Relaxed structures: HgCr2S4

In HgCr2S4, one Hg atom in 4 was replaced by Cu or Sb. All runs used one cell of 28 atoms, in which the atoms and the lattice relaxed.

HgCr2S4 (I41/amd), spin-polarized, relaxed in PBEsol (Quantum ESPRESSO):
{"group": "I4_1/amd", "origin": 2, "cell": {"a": 7.189, "c": 10.163}, "sites": [["Cr", "8c", 0, 0, 0], ["Hg", "4b", 0, 0.25, 0.375], ["S", "16h", 0, 0.0335, 0.7667]]}

Cu substituting for Hg in HgCr2S4 (I41/amd), 1 in 4, spin-polarized, relaxed in PBEsol (Quantum ESPRESSO):
{"group": "P-4m2", "cell": {"a": 7.095, "c": 10.075}, "sites": [["Cr", "4j", 0, 0.2477, 0.6315], ["Cr", "4k", 0.2414, 0.5, 0.8796], ["Cu", "1a", 0, 0, 0], ["Hg", "1c", 0.5, 0.5, 0.5], ["Hg", "2g", 0, 0.5, 0.2495], ["S", "4j", 0, 0.2193, 0.3943], ["S", "4j", 0, 0.2647, 0.8695], ["S", "4k", 0.2165, 0.5, 0.6461], ["S", "4k", 0.2855, 0.5, 0.1104]]}

Sb substituting for Hg in HgCr2S4 (I41/amd), 1 in 4, spin-polarized, relaxed in PBEsol (Quantum ESPRESSO):
{"group": "P-4m2", "cell": {"a": 7.231, "c": 10.196}, "sites": [["Cr", "4j", 0, 0.2512, 0.6224], ["Cr", "4k", 0.2542, 0.5, 0.8734], ["Hg", "1c", 0.5, 0.5, 0.5], ["Hg", "2g", 0, 0.5, 0.2522], ["S", "4j", 0, 0.2143, 0.3915], ["S", "4j", 0, 0.2917, 0.8546], ["S", "4k", 0.216, 0.5, 0.641], ["S", "4k", 0.2837, 0.5, 0.1076], ["Sb", "1a", 0, 0, 0]]}
